Relaxed structures: InGaSb2

The Ga and In atoms of InGaSb2 were arranged in different patterns on the sites that they share. All patterns used one cell of 16 atoms with 8 of these sites, and the atoms and the lattice relaxed.

InGaSb2 (P1), Cm order with 58% unlike pairs, relaxed in PBEsol (VASP):
16
Lattice="-7.3983 2.231 -0.0042 -0.0035 8.9123 0.0024 1.3418 -4.4587 -7.6524" pbc="T T T"
Sb -3.459 -2.229 -7.3
Sb -3.461 2.228 -7.299
In -2.713 -0.002 -5.768
In -2.714 4.455 -5.767
Sb 0.067 -0.002 -5.358
Sb 0.065 4.454 -5.357
In -6.703 4.456 -3.785
In -6.705 8.912 -3.784
Sb -3.942 0.002 -3.232
Sb -3.944 4.459 -3.23
Ga -3.349 2.229 -1.872
Ga -3.351 6.686 -1.871
Sb -0.743 2.229 -1.35
Sb -0.745 6.685 -1.348
Ga -0.026 0 -0.042
Ga -0.028 4.456 -0.041

InGaSb2 (P1), Cm order with 58% unlike pairs, relaxed in LDA (SIESTA):
16
Lattice="-7.3585 2.2192 -0.0031 -0.0035 8.8649 0.002 1.3358 -4.4347 -7.6095" pbc="T T T"
Sb -3.437 -2.217 -7.257
Sb -3.438 2.216 -7.256
In -2.696 -0.001 -5.735
In -2.698 4.431 -5.734
Sb 0.067 -0.001 -5.325
Sb 0.065 4.432 -5.324
In -6.668 4.434 -3.763
In -6.67 8.866 -3.762
Sb -3.923 0.002 -3.216
Sb -3.925 4.434 -3.215
Ga -3.331 2.217 -1.864
Ga -3.333 6.649 -1.863
Sb -0.738 2.217 -1.343
Sb -0.74 6.649 -1.342
Ga -0.025 -0.001 -0.041
Ga -0.027 4.432 -0.04

InGaSb2 (Pm), relaxed in PBEsol (VASP):
{"group": "Pm", "cell": {"a": 4.454, "b": 4.462, "c": 6.354, "beta": 90.11}, "sites": [["Ga", "1b", 0.9912, 0.5, 0.9995], ["In", "1a", 0.4915, 0, 0.4994], ["Sb", "1a", 0.9921, 0, 0.7668], ["Sb", "1b", 0.4918, 0.5, 0.2324]]}

InGaSb2 (Pm), relaxed in LDA (SIESTA):
{"group": "Pm", "cell": {"a": 4.433, "b": 4.437, "c": 6.318, "beta": 90.1}, "sites": [["Ga", "1b", 0.991, 0.5, 0.9995], ["In", "1a", 0.4918, 0, 0.4995], ["Sb", "1a", 0.9923, 0, 0.7664], ["Sb", "1b", 0.4916, 0.5, 0.2326]]}

InGaSb2 (Cm), Cm order with 54% unlike pairs, relaxed in PBEsol (VASP):
{"group": "Cm", "cell": {"a": 15.503, "b": 8.937, "c": 7.735, "beta": 109.48}, "sites": [["Ga", "2a", 0.2465, 0.5, 0.5001], ["Ga", "2a", 0.4922, 0.5, 0.9892], ["Ga", "4b", 0.2441, 0.2531, 0.9958], ["In", "2a", 0.2436, 0, 0.4952], ["In", "2a", 0.4956, 0, 0.9985], ["In", "4b", 0.4938, 0.2529, 0.4952], ["Sb", "2a", 0.0535, 0, 0.3495], ["Sb", "2a", 0.0656, 0.5, 0.3814], ["Sb", "2a", 0.3029, 0, 0.8836], ["Sb", "2a", 0.3069, 0.5, 0.8683], ["Sb", "4b", 0.0611, 0.2404, 0.8784], ["Sb", "4b", 0.3024, 0.2599, 0.3623]]}

InGaSb2 (Cm), Cm order with 54% unlike pairs, relaxed in LDA (SIESTA):
{"group": "Cm", "cell": {"a": 15.417, "b": 8.888, "c": 7.694, "beta": 109.48}, "sites": [["Ga", "2a", 0.2465, 0.5, 0.4998], ["Ga", "2a", 0.4922, 0.5, 0.9896], ["Ga", "4b", 0.2441, 0.2532, 0.9954], ["In", "2a", 0.2437, 0, 0.4951], ["In", "2a", 0.4955, 0, 0.9985], ["In", "4b", 0.4937, 0.2528, 0.4955], ["Sb", "2a", 0.0535, 0, 0.3503], ["Sb", "2a", 0.0654, 0.5, 0.3814], ["Sb", "2a", 0.3029, 0, 0.8832], ["Sb", "2a", 0.307, 0.5, 0.868], ["Sb", "4b", 0.0611, 0.2406, 0.8786], ["Sb", "4b", 0.3024, 0.2597, 0.3621]]}

InGaSb2 (Cm), relaxed in LDA (SIESTA):
{"group": "Cm", "cell": {"a": 7.688, "b": 4.444, "c": 7.727, "beta": 109.47}, "sites": [["Ga", "2a", 0.003, 0, 0.9969], ["In", "2a", 0.0021, 0.5, 0.4934], ["Sb", "2a", 0.3738, 0, 0.1089], ["Sb", "2a", 0.383, 0.5, 0.6351]]}
